Relaxed structures: Pt2Se3Te

In Pt2Se3Te, a fraction x of the Te atoms was replaced by S. Every composition used one cell of 12 atoms with 2 of these sites, and the atoms and the lattice relaxed.

Pt2Se3Te (C2/m), relaxed in rev-vdW-DF2 (VASP):
{"group": "C2/m", "cell": {"a": 12.079, "b": 3.865, "c": 12.065, "beta": 112.77}, "sites": [["Pt", "4i", 0.1249, 0, 0.8761], ["Pt", "4i", 0.129, 0.5, 0.378], ["Se", "4i", 0.1007, 0.5, 0.7279], ["Se", "4i", 0.1427, 0, 0.5234], ["Se", "4i", 0.1446, 0.5, 0.021], ["Te", "4i", 0.1144, 0, 0.2223]]}

Pt2Se3Te (C2/m), relaxed in r2SCAN+D3(BJ) (VASP):
{"group": "C2/m", "cell": {"a": 12.241, "b": 3.822, "c": 12.232, "beta": 114.64}, "sites": [["Pt", "4i", 0.1242, 0, 0.8771], ["Pt", "4i", 0.1296, 0.5, 0.3767], ["Se", "4i", 0.0981, 0.5, 0.7308], ["Se", "4i", 0.144, 0, 0.5203], ["Se", "4i", 0.1466, 0.5, 0.0204], ["Te", "4i", 0.1138, 0, 0.2231]]}

Pt4Se6TeS (Cm), relaxed in r2SCAN+D3(BJ) (VASP):
{"group": "Cm", "cell": {"a": 12.267, "b": 3.751, "c": 12.246, "beta": 116.07}, "sites": [["Pt", "2a", 0.1194, 0, 0.8709], ["Pt", "2a", 0.129, 0.5, 0.3812], ["Pt", "2a", 0.3697, 0.5, 0.121], ["Pt", "2a", 0.378, 0, 0.631], ["S", "2a", 0.4017, 0.5, 0.7661], ["Se", "2a", 0.1054, 0.5, 0.7287], ["Se", "2a", 0.1374, 0.5, 0.0153], ["Se", "2a", 0.1487, 0, 0.5295], ["Se", "2a", 0.3456, 0, 0.9751], ["Se", "2a", 0.3562, 0.5, 0.4874], ["Se", "2a", 0.399, 0, 0.2701], ["Te", "2a", 0.1099, 0, 0.2237]]}

Pt2Se3S (C2/m), relaxed in rev-vdW-DF2 (VASP):
{"group": "C2/m", "cell": {"a": 11.864, "b": 3.734, "c": 11.86, "beta": 113.98}, "sites": [["Pt", "4i", 0.1216, 0.5, 0.3726], ["Pt", "4i", 0.1248, 0, 0.8729], ["S", "4i", 0.0985, 0, 0.2317], ["Se", "4i", 0.1116, 0.5, 0.725], ["Se", "4i", 0.1422, 0.5, 0.0234], ["Se", "4i", 0.1441, 0, 0.5235]]}

Pt2Se3S (C2/m), relaxed in r2SCAN+D3(BJ) (VASP):
{"group": "C2/m", "cell": {"a": 12.256, "b": 3.681, "c": 12.282, "beta": 117.39}, "sites": [["Pt", "4i", 0.1214, 0.5, 0.3738], ["Pt", "4i", 0.1252, 0, 0.8724], ["S", "4i", 0.0953, 0, 0.2358], ["Se", "4i", 0.1089, 0.5, 0.728], ["Se", "4i", 0.1447, 0.5, 0.0191], ["Se", "4i", 0.1476, 0, 0.5214]]}
